Computed properties of Al3Ga3P2As2Sb2 (Pm)

This crystal was modelled from In3PAsSb (P3m1; itself made from InP by substitution) by replacing In by Ga, then making a 1 + 1 superlattice of Ga and Al (11-20) planes (on the ordered crystal's own axes).

We optimised the atoms and lattice with plane-wave PBEsol in VASP, keeping the symmetry. We then ran the hybrid HSE06 (VASP) and r2SCAN+D3(BJ) (VASP) on the result. For comparison we relaxed it with the machine-learned potential PET-OMAD-S.

Computing times, on virtual CPUs of a shared server
Method | k-points | One run
PBEsol (VASP) | 6×4×3 | 4.8 min on 1 CPU
r2SCAN+D3(BJ) (VASP) | 6×4×3 | 5.2 min on 4 CPUs
HSE06 (VASP) | 4×2×2 | 7.1 min on 12 CPUs
PET-OMAD-S | n/a | under 1 s on 1 CPU
One run is the wall time to compute the 12-atom cell from scratch, at fixed geometry with those k-points, plus any analysis of its bands, orbitals and charges, which differs between methods.

The formation energy's elemental references include orthorhombic P.

Band gap (eV): PBEsol gives 0.00, HSE06 gives 0.76, r2SCAN+D3(BJ) gives 0.36
Formation energy (eV/atom): PBEsol gives −0.263, PET-OMAD-S gives −0.274
Volume per atom (Å³): PBEsol gives 23.89, PET-OMAD-S gives 23.79
Bulk modulus (GPa): PET-OMAD-S gives 61

It has no band gap in PBEsol.

At 0 K, PET-OMAD-S finds no imaginary vibration in a supercell of 24 atoms.

The crystal is monoclinic (Pm). Its primitive cell in fractional coordinates:
a, b, c = 4.073, 7.037, 10 Å; α, β, γ = 90.1°, 90°, 90°
P 0 0.0001 0.2431
P 0.5 0.5001 0.2437
As 0 0.3336 0.9284
As 0.5 0.8337 0.9257
Al 0 0.9993 0.0061
Al 0 0.6669 0.312
Al 0 0.3334 0.6839
Ga 0.5 0.5011 0.0069
Ga 0.5 0.1663 0.3138
Ga 0.5 0.8327 0.6806
Sb 0 0.6665 0.5777
Sb 0.5 0.1664 0.578